Relaxed structures: Mg3HgZn2S6

In Mg3HgZn2S6, every Hg atom was replaced by Be, Cd or Pb. Each began in the structure of Mg3HgZn2S6, and the atoms and the lattice relaxed within its symmetry.

Mg3PbZn2S6 (P1), held on the lattice of Mg3HgZn2S6, relaxed in PBEsol (VASP):
12
Lattice="-0.0002 -3.9467 -0.0001 7.2919 1.9738 0.0065 -2.5102 0.0001 9.1087" pbc="T T T"
Mg 3.891 -0.225 0.387
Zn 0.54 -2.223 0.943
S 0.393 -0.254 2.2
S 4.431 -0.368 2.773
Mg 5.634 1.624 3.482
Pb 2.187 0.679 4.025
S 1.749 -1.2 5.942
S -1.462 0.032 5.91
Zn -0.351 -1.925 6.645
Mg 3.728 -1.897 7.172
S 3.62 0.062 8.565
S 0.056 -2.198 8.921
